Relaxed structures: HfTiSi

One point defect at a time was put into HfTiSi: Si vacancy; Ti interstitial. The perfect cell has 24 atoms. Its lattice was held, and the atoms relaxed.

A neutral Si vacancy in HfTiSi (Pnma), 24-atom cell, relaxed in r2SCAN:
23
Lattice="0 -7.4376 0 6.8456 -3.7188 0 0 3.7188 8.108" pbc="T T T"
Ti 4.336 -2.789 0.458
Ti 4.435 -6.508 0.718
Si 1.809 -6.508 1.128
Si 1.751 -2.789 1.063
Hf 6.633 -8.431 1.314
Hf 6.633 -4.584 1.314
Hf 3.08 -4.574 2.723
Hf 3.08 -1.004 2.723
Si 5.159 -2.789 2.908
Ti 0.831 -2.789 3.512
Ti 0.862 0.93 3.589
Ti 5.893 -8.284 4.459
Ti 5.893 -4.732 4.459
Si 1.634 -4.626 5.171
Si 1.634 -0.952 5.171
Hf 3.721 -2.789 5.391
Hf 3.662 -6.508 5.468
Hf 0.266 -2.789 6.731
Hf 0.306 0.93 6.746
Si 5.116 -4.596 7.011
Si 5.116 -0.982 7.011
Ti 2.574 -4.61 7.639
Ti 2.574 -0.968 7.639

A neutral Si vacancy in HfTiSi (Pnma), 24-atom cell, relaxed in PBEsol:
23
Lattice="0 -7.2933 0 6.8208 -3.6466 0 0 3.6466 8.1142" pbc="T T T"
Ti 4.321 -2.735 0.485
Ti 4.408 -6.382 0.715
Si 1.795 -6.382 1.123
Si 1.744 -2.735 1.061
Hf 6.592 -8.258 1.327
Hf 6.592 -4.505 1.327
Hf 3.068 -4.501 2.727
Hf 3.068 -0.969 2.727
Si 5.133 -2.735 2.926
Ti 0.847 -2.735 3.494
Ti 0.842 0.912 3.575
Ti 5.868 -8.085 4.466
Ti 5.868 -4.678 4.466
Si 1.625 -4.536 5.17
Si 1.625 -0.934 5.17
Hf 3.718 -2.735 5.396
Hf 3.646 -6.382 5.489
Hf 0.277 -2.735 6.748
Hf 0.318 0.912 6.753
Si 5.106 -4.506 7.016
Si 5.106 -0.963 7.016
Ti 2.574 -4.523 7.622
Ti 2.574 -0.947 7.622

A neutral Ti interstitial in HfTiSi (Pnma), 24-atom cell, relaxed in r2SCAN:
25
Lattice="0 -7.4376 0 6.8456 -3.7188 0 0 3.7188 8.108" pbc="T T T"
Ti 4.385 -2.863 0.292
Ti 4.372 -6.582 0.434
Si 1.815 -2.863 1.06
Si 1.867 -6.582 1.226
Hf 6.61 -8.414 1.33
Hf 6.61 -4.751 1.33
Hf 3.119 -4.695 2.695
Si 5.107 -2.863 2.72
Hf 3.119 -1.032 2.695
Si 5.17 -6.582 2.914
Ti 0.887 -2.863 3.459
Ti 0.899 0.855 3.573
Ti 5.885 -4.483 4.384
Ti 5.885 -1.244 4.384
Si 1.543 -4.635 5.177
Si 1.543 -1.092 5.177
Ti 5.95 -6.582 5.332
Hf 3.411 -6.582 5.364
Hf 3.638 -2.863 5.369
Hf 0.325 0.855 6.754
Si 5.128 -4.696 6.911
Si 5.128 -1.031 6.911
Hf 0.55 -2.863 7.12
Ti 2.585 -4.702 7.617
Ti 2.585 -1.025 7.617

A neutral Ti interstitial in HfTiSi (Pnma), 24-atom cell, relaxed in PBEsol:
25
Lattice="0 -7.2933 0 6.8208 -3.6466 0 0 3.6466 8.1142" pbc="T T T"
Ti 4.358 -2.808 0.295
Ti 4.346 -6.455 0.462
Si 1.811 -2.808 1.064
Si 1.852 -6.455 1.228
Hf 6.577 -8.247 1.331
Hf 6.577 -4.663 1.331
Hf 3.104 -4.607 2.706
Si 5.087 -2.808 2.693
Hf 3.104 -1.009 2.706
Si 5.148 -6.455 2.916
Ti 0.881 -2.808 3.447
Ti 0.903 0.839 3.564
Ti 5.878 -4.364 4.395
Ti 5.878 -1.252 4.395
Si 1.534 -4.535 5.186
Si 1.534 -1.081 5.186
Ti 5.927 -6.455 5.313
Hf 3.398 -6.455 5.381
Hf 3.63 -2.808 5.376
Hf 0.343 0.839 6.769
Si 5.114 -4.592 6.913
Si 5.114 -1.024 6.913
Hf 0.535 -2.808 7.14
Ti 2.582 -4.607 7.607
Ti 2.582 -1.009 7.607
